Relaxed structures: La2Au3Zn4Ga

In La2Au3Zn4Ga, one Zn atom in 16 (site 1 of 3) was replaced by Al or In. All runs used one cell of 40 atoms, in which the atoms and the lattice relaxed.

La2Au3Zn4Ga (P-4m2), relaxed in r2SCAN:
{"group": "P-4m2", "cell": {"a": 4.326, "c": 10.922}, "sites": [["Au", "1a", 0, 0, 0], ["Au", "2g", 0, 0.5, 0.6352], ["Ga", "1b", 0.5, 0.5, 0], ["La", "2g", 0, 0.5, 0.2464], ["Zn", "1c", 0.5, 0.5, 0.5], ["Zn", "1d", 0, 0, 0.5], ["Zn", "2g", 0, 0.5, 0.8698]]}

La2Au3Zn4Ga (P-4m2), relaxed in PBEsol:
{"group": "P-4m2", "cell": {"a": 4.269, "c": 10.916}, "sites": [["Au", "1a", 0, 0, 0], ["Au", "2g", 0, 0.5, 0.6365], ["Ga", "1b", 0.5, 0.5, 0], ["La", "2g", 0, 0.5, 0.2476], ["Zn", "1c", 0.5, 0.5, 0.5], ["Zn", "1d", 0, 0, 0.5], ["Zn", "2g", 0, 0.5, 0.8687]]}

La2Au3Zn4Ga (P-4m2), relaxed in HSE06:
{"group": "P-4m2", "cell": {"a": 4.332, "c": 11.093}, "sites": [["Au", "1a", 0, 0, 0], ["Au", "2g", 0, 0.5, 0.637], ["Ga", "1b", 0.5, 0.5, 0], ["La", "2g", 0, 0.5, 0.245], ["Zn", "1c", 0.5, 0.5, 0.5], ["Zn", "1d", 0, 0, 0.5], ["Zn", "2g", 0, 0.5, 0.8691]]}

Al substituting for Zn (site 1 of 3) in La2Au3Zn4Ga (P-4m2), 1 in 16, relaxed in r2SCAN:
{"group": "I-4m2", "cell": {"a": 8.676, "c": 21.742}, "sites": [["Al", "2c", 0, 0.5, 0.25], ["Au", "8g", 0.2492, 0.2492, 0], ["Au", "8i", 0, 0.2497, 0.6829], ["Au", "8i", 0, 0.2544, 0.1832], ["Ga", "2a", 0, 0, 0], ["Ga", "2b", 0, 0, 0.5], ["Ga", "4f", 0, 0.5, 0.0005], ["La", "8i", 0, 0.2485, 0.3773], ["La", "8i", 0, 0.25, 0.8766], ["Zn", "2d", 0, 0.5, 0.75], ["Zn", "4e", 0, 0, 0.2487], ["Zn", "8h", 0.2498, 0.2502, 0.25], ["Zn", "8i", 0, 0.249, 0.0656], ["Zn", "8i", 0, 0.2505, 0.5649]]}

Al substituting for Zn (site 1 of 3) in La2Au3Zn4Ga (P-4m2), 1 in 16, relaxed in PBEsol:
{"group": "I-4m2", "cell": {"a": 8.556, "c": 21.765}, "sites": [["Al", "2c", 0, 0.5, 0.25], ["Au", "8g", 0.249, 0.249, 0], ["Au", "8i", 0, 0.2497, 0.6819], ["Au", "8i", 0, 0.2539, 0.1827], ["Ga", "2a", 0, 0, 0], ["Ga", "2b", 0, 0, 0.5], ["Ga", "4f", 0, 0.5, 0.0006], ["La", "8i", 0, 0.2482, 0.3769], ["La", "8i", 0, 0.2504, 0.8758], ["Zn", "2d", 0, 0.5, 0.75], ["Zn", "4e", 0, 0, 0.2491], ["Zn", "8h", 0.2495, 0.2505, 0.75], ["Zn", "8i", 0, 0.2491, 0.0663], ["Zn", "8i", 0, 0.2506, 0.5653]]}

Al substituting for Zn (site 1 of 3) in La2Au3Zn4Ga (P-4m2), 1 in 16, relaxed in HSE06:
{"group": "I-4m2", "cell": {"a": 8.682, "c": 22.093}, "sites": [["Al", "2c", 0, 0.5, 0.25], ["Au", "8g", 0.249, 0.249, 0], ["Au", "8i", 0, 0.2499, 0.682], ["Au", "8i", 0, 0.2553, 0.1828], ["Ga", "2a", 0, 0, 0], ["Ga", "2b", 0, 0, 0.5], ["Ga", "4f", 0, 0.5, 0.0006], ["La", "8i", 0, 0.249, 0.3775], ["La", "8i", 0, 0.2502, 0.8772], ["Zn", "2d", 0, 0.5, 0.75], ["Zn", "4e", 0, 0, 0.2488], ["Zn", "8h", 0.25, 0.25, 0.25], ["Zn", "8i", 0, 0.2489, 0.0662], ["Zn", "8i", 0, 0.2503, 0.5652]]}

In substituting for Zn (site 1 of 3) in La2Au3Zn4Ga (P-4m2), 1 in 16, relaxed in r2SCAN:
{"group": "I-4m2", "cell": {"a": 8.668, "c": 21.997}, "sites": [["Au", "8g", 0.2499, 0.2499, 0.5], ["Au", "8i", 0, 0.2383, 0.1801], ["Au", "8i", 0, 0.2508, 0.6817], ["Ga", "2a", 0, 0, 0], ["Ga", "2b", 0, 0, 0.5], ["Ga", "4f", 0, 0.5, 0.0005], ["In", "2c", 0, 0.5, 0.25], ["La", "8i", 0, 0.2483, 0.3781], ["La", "8i", 0, 0.251, 0.8778], ["Zn", "2d", 0, 0.5, 0.75], ["Zn", "4e", 0, 0, 0.2517], ["Zn", "8h", 0.2488, 0.2512, 0.75], ["Zn", "8i", 0, 0.2494, 0.0644], ["Zn", "8i", 0, 0.2501, 0.5647]]}

In substituting for Zn (site 1 of 3) in La2Au3Zn4Ga (P-4m2), 1 in 16, relaxed in PBEsol:
{"group": "I-4m2", "cell": {"a": 8.544, "c": 22.027}, "sites": [["Au", "8g", 0.2497, 0.2497, 0.5], ["Au", "8i", 0, 0.2378, 0.1796], ["Au", "8i", 0, 0.2509, 0.6808], ["Ga", "2a", 0, 0, 0], ["Ga", "2b", 0, 0, 0.5], ["Ga", "4f", 0, 0.5, 0.0005], ["In", "2c", 0, 0.5, 0.25], ["La", "8i", 0, 0.2489, 0.3774], ["La", "8i", 0, 0.2513, 0.8775], ["Zn", "2d", 0, 0.5, 0.75], ["Zn", "4e", 0, 0, 0.2521], ["Zn", "8h", 0.2482, 0.2518, 0.75], ["Zn", "8i", 0, 0.2497, 0.065], ["Zn", "8i", 0, 0.2499, 0.5653]]}

In substituting for Zn (site 1 of 3) in La2Au3Zn4Ga (P-4m2), 1 in 16, relaxed in HSE06:
{"group": "I-4m2", "cell": {"a": 8.673, "c": 22.349}, "sites": [["Au", "8g", 0.2496, 0.2496, 0.5], ["Au", "8i", 0, 0.2395, 0.1795], ["Au", "8i", 0, 0.2507, 0.6809], ["Ga", "2a", 0, 0, 0], ["Ga", "2b", 0, 0, 0.5], ["Ga", "4f", 0, 0.5, 0.0005], ["In", "2c", 0, 0.5, 0.25], ["La", "8i", 0, 0.2492, 0.3782], ["La", "8i", 0, 0.2506, 0.8786], ["Zn", "2d", 0, 0.5, 0.75], ["Zn", "4e", 0, 0, 0.2514], ["Zn", "8h", 0.2489, 0.2511, 0.75], ["Zn", "8i", 0, 0.2493, 0.0648], ["Zn", "8i", 0, 0.2499, 0.5652]]}
